Trigonal Cs2BiSbS4 from first principles

This crystal was derived from CsBiSe2 (R3m) by replacing Se by S, then making a 3 + 3 superlattice of Bi and Sb (0001) planes (on the ordered crystal's own axes).

We optimised the atoms and lattice with plane-wave HSE06 in our DFT code, keeping the symmetry. For comparison we relaxed it with r2SCAN (our DFT code).

Computing times, on virtual CPUs of a shared AMD EPYC server
Method | k-points | One run
HSE06 (our DFT code) | 6×6×1 | 56 s on 8 CPUs
r2SCAN (our DFT code) | 6×6×1 | 60 s on 2 CPUs
r2SCAN+rVV10 (VASP) | 6×6×1 | not given
One run is the wall time to compute the 24-atom cell from scratch, at fixed geometry with those k-points, plus any analysis of its bands, orbitals and charges, which differs between methods.

A machine-learned potential finds that this structure, once disturbed, distorts and gains at least 10 meV per atom. Spin-orbit coupling is left out of the properties listed below, though the crystal holds Bi and Sb. The formation energy's elemental references include the S8 molecule.

The crystal is trigonal (P3m1). Its primitive cell in POSCAR format:
Cs2BiSbS4
1.0
2.0636 -3.5742 0
-4.1271 0 0
0 0 -48.619
S Cs Sb Bi
12 6 3 3
Direct
0.6667 0.3333 0.884
0.6667 0.3333 0.3854
0 0 0.2172
0 0 0.7189
0.3333 0.6667 0.049
0.3333 0.6667 0.5538
0.3333 0.6667 0.9447
0.3333 0.6667 0.4494
0.6667 0.3333 0.2812
0.6667 0.3333 0.7796
0 0 0.113
0 0 0.6145
0.3333 0.6667 0.8326
0.3333 0.6667 0.3342
0.6667 0.3333 0.1659
0.6667 0.3333 0.6675
0 0 0.9977
0 0 0.5024
0 0 0.9144
0.3333 0.6667 0.7493
0.6667 0.3333 0.5842
0 0 0.4174
0.3333 0.6667 0.2492
0.6667 0.3333 0.081

Band gap (eV): HSE06 gives 1.09, r2SCAN gives 0.80
Formation energy (eV/atom): HSE06 gives −0.711, r2SCAN gives −0.833
Volume per atom (Å³): HSE06 gives 29.88, r2SCAN gives 30.08

In HSE06 the gap is indirect.

At 0 K, the machine-learned potential PET-OMAD-S finds no imaginary vibration at the zone centre.